Crystal record: Pt8In2Se (P4/mmm)

This crystal was derived from Pd8In2Se (P4/mmm) by replacing Pd by Pt.

Method
LDA: plane-wave DFT (Quantum ESPRESSO), gave the structure
PET-OMat-S: machine-learned potential, relaxed for itself
r2SCAN: meta-GGA DFT (VASP), at the LDA geometry

Computing times, on virtual CPUs of a shared server
Method | k-points | One run
LDA (Quantum ESPRESSO) | 8×8×3 | 1.8 min on 8 CPUs
r2SCAN (VASP) | 8×8×3 | not given
PET-OMat-S | n/a | under 1 s on 1 CPU
One run is the wall time to compute the 11-atom cell from scratch, at fixed geometry with those k-points, plus any analysis of its bands, orbitals and charges, which differs between methods.

The density of states is a broadened average over interpolated bands, and can be 20% or more from the value at the Fermi level itself.

Structure
The crystal is tetragonal (P4/mmm). Its primitive cell in extended XYZ format, in Å:
11
Lattice="3.9598 0 0 0 0 -3.9598 0 11.1705 0" pbc="T T T"
Se 0 5.585 0
Pt 1.98 0 0
Pt 0 0 -1.98
Pt 1.98 7.21 0
Pt 0 7.21 -1.98
Pt 1.98 3.96 0
Pt 0 3.96 -1.98
Pt 0 9.185 0
Pt 0 1.985 0
In 1.98 9.2 -1.98
In 1.98 1.97 -1.98

Properties
Method | Formation energy (eV/atom) | Volume per atom (Å³) | Bulk modulus (GPa) | Density of states within 0.4 eV of E_F (states/eV per atom)
LDA | −0.257 | 15.92 | n/a | 0.44
PET-OMat-S | −0.232 | 17.04 | 159 | n/a
r2SCAN | n/a | n/a | n/a | 0.39

It has no band gap in LDA, and the states at the Fermi level are mainly Pt d.

Stability
At 0 K, PET-OMat-S finds no imaginary vibration in a supercell of 44 atoms.